Relaxed structures: CoCu7

One point defect at a time was put into CoCu7: Cu vacancy (site 1 of 3); Cu vacancy (site 3 of 3); Co-on-Cu antisite (site 3 of 3). The perfect cell has 32 atoms. Its lattice was held, and the atoms relaxed.

A neutral Cu vacancy (site 1 of 3) in CoCu7 (I4/mmm), 32-atom cell, spin-polarized, relaxed in PBEsol:
{"group": "I4/mmm", "cell": {"a": 7.1, "c": 14.211}, "sites": [["Co", "4c", 0, 0.5, 0], ["Co", "4e", 0, 0, 0.2505], ["Cu", "2b", 0, 0, 0.5], ["Cu", "4d", 0, 0.5, 0.25], ["Cu", "8f", 0.25, 0.25, 0.25], ["Cu", "8h", 0.2464, 0.2464, 0], ["Cu", "16n", 0, 0.247, 0.1239], ["Cu", "16n", 0, 0.251, 0.3758]]}

A neutral Cu vacancy (site 1 of 3) in CoCu7 (I4/mmm), 32-atom cell, spin-polarized, relaxed in r2SCAN:
{"group": "I4/mmm", "cell": {"a": 7.186, "c": 14.246}, "sites": [["Co", "4c", 0, 0.5, 0], ["Co", "4e", 0, 0, 0.2504], ["Cu", "2b", 0, 0, 0.5], ["Cu", "4d", 0, 0.5, 0.25], ["Cu", "8f", 0.25, 0.25, 0.25], ["Cu", "8h", 0.247, 0.247, 0], ["Cu", "16n", 0, 0.2472, 0.1239], ["Cu", "16n", 0, 0.2507, 0.3758]]}

A neutral Cu vacancy (site 3 of 3) in CoCu7 (I4/mmm), 32-atom cell, spin-polarized, relaxed in PBEsol:
{"group": "C2/m", "cell": {"a": 15.886, "b": 7.1, "c": 7.1, "beta": 116.55}, "sites": [["Co", "4i", 0.1241, 0.5, 0.8718], ["Co", "4i", 0.1242, 0, 0.3761], ["Cu", "2a", 0, 0, 0], ["Cu", "2b", 0, 0.5, 0], ["Cu", "2c", 0, 0, 0.5], ["Cu", "4e", 0.25, 0.25, 0], ["Cu", "4f", 0.25, 0.25, 0.5], ["Cu", "4i", 0.1236, 0.5, 0.3773], ["Cu", "4i", 0.1242, 0, 0.8738], ["Cu", "4i", 0.2493, 0.5, 0.2487], ["Cu", "4i", 0.2497, 0, 0.2503], ["Cu", "8j", 0.0002, 0.2538, 0.7462], ["Cu", "8j", 0.124, 0.2502, 0.1247], ["Cu", "8j", 0.1243, 0.2524, 0.6247]]}

A neutral Cu vacancy (site 3 of 3) in CoCu7 (I4/mmm), 32-atom cell, spin-polarized, relaxed in r2SCAN:
{"group": "C2/m", "cell": {"a": 15.956, "b": 7.186, "c": 7.186, "beta": 116.77}, "sites": [["Co", "4i", 0.1238, 0.5, 0.8704], ["Co", "4i", 0.1244, 0, 0.3753], ["Cu", "2a", 0, 0, 0], ["Cu", "2b", 0, 0.5, 0], ["Cu", "2c", 0, 0, 0.5], ["Cu", "4e", 0.25, 0.25, 0], ["Cu", "4f", 0.25, 0.25, 0.5], ["Cu", "4i", 0.1239, 0.5, 0.3769], ["Cu", "4i", 0.1243, 0, 0.8738], ["Cu", "4i", 0.2496, 0.5, 0.249], ["Cu", "4i", 0.2498, 0, 0.25], ["Cu", "8j", 0, 0.2526, 0.2532], ["Cu", "8j", 0.124, 0.2506, 0.1243], ["Cu", "8j", 0.1242, 0.2523, 0.6241]]}

A neutral Co-on-Cu antisite (site 3 of 3) in CoCu7 (I4/mmm), 32-atom cell, spin-polarized, relaxed in PBEsol (doubtful):
32
Lattice="0 0 -7.1001 0 7.1001 0 7.1055 -3.55 3.55" pbc="T T T"
Cu 3.549 -1.77 -5.317
Cu 1.776 0 -5.325
Cu 0.002 1.769 -5.334
Cu 3.549 1.77 -5.317
Cu 1.774 3.55 -5.322
Cu 0.002 5.331 -5.334
Cu 5.329 -1.774 -3.551
Cu 5.329 1.774 -3.551
Cu 3.555 3.55 -3.551
Cu 0.006 0 -3.545
Co 3.501 0 -3.498
Cu 7.103 0 -3.55
Cu 1.767 1.782 -3.544
Cu 1.767 5.318 -3.544
Co 1.781 0 -1.774
Cu 5.33 0 -1.776
Cu 0.004 1.784 -1.783
Cu 3.553 1.785 -1.768
Cu 1.777 3.55 -1.774
Cu 5.342 3.55 -1.782
Cu 0.004 5.316 -1.783
Cu 3.553 5.315 -1.768
Co 0.046 0 -0.054
Cu 5.329 -1.776 0.001
Cu 3.549 0 -0.005
Co 7.1 0 -0.009
Cu 1.783 1.781 -0.004
Cu 5.329 1.776 0.001
Co 3.557 3.55 0.008
Cu 1.783 5.319 -0.004
Cu 5.319 0 1.781
Cu 5.329 3.55 1.776
